Relaxed structures: Hf4C3N

Biaxial strain was applied to Hf4C3N in the (0001) plane. Positive strain is tensile. Indices refer to the conventional cell of the ordered crystal (R-3m). On the cubic axes of the simpler crystal in which C and N aren't told apart, (0001) is of the type {111}. The atoms and the rest of the lattice relaxed, so that the only stress is the imposed one.

Hf4C3N (R-3m), -0.5% biaxial strain in the (0001) plane, relaxed in PBE (VASP):
{"group": "R-3m", "cell": {"a": 3.256, "c": 32.067}, "sites": [["C", "3b", 0, 0, 0.5], ["C", "6c", 0, 0, 0.2516], ["Hf", "6c", 0, 0, 0.1254], ["Hf", "6c", 0, 0, 0.3761], ["N", "3a", 0, 0, 0]]}

Hf4C3N (R-3m), +0.5% biaxial strain in the (0001) plane, relaxed in PBE (VASP):
{"group": "R-3m", "cell": {"a": 3.288, "c": 31.905}, "sites": [["C", "3b", 0, 0, 0.5], ["C", "6c", 0, 0, 0.2517], ["Hf", "6c", 0, 0, 0.1255], ["Hf", "6c", 0, 0, 0.3762], ["N", "3a", 0, 0, 0]]}

Hf4C3N (R-3m), +1% biaxial strain in the (0001) plane, relaxed in PBE (VASP):
{"group": "R-3m", "cell": {"a": 3.305, "c": 31.825}, "sites": [["C", "3b", 0, 0, 0.5], ["C", "6c", 0, 0, 0.2517], ["Hf", "6c", 0, 0, 0.1255], ["Hf", "6c", 0, 0, 0.3762], ["N", "3a", 0, 0, 0]]}

Hf4C3N (R-3m), +1% biaxial strain in the (0001) plane, other dimensions held, relaxed in PBE (VASP):
{"group": "R-3m", "cell": {"a": 3.305, "c": 31.987}, "sites": [["C", "3b", 0, 0, 0.5], ["C", "6c", 0, 0, 0.2517], ["Hf", "6c", 0, 0, 0.1255], ["Hf", "6c", 0, 0, 0.3762], ["N", "3a", 0, 0, 0]]}
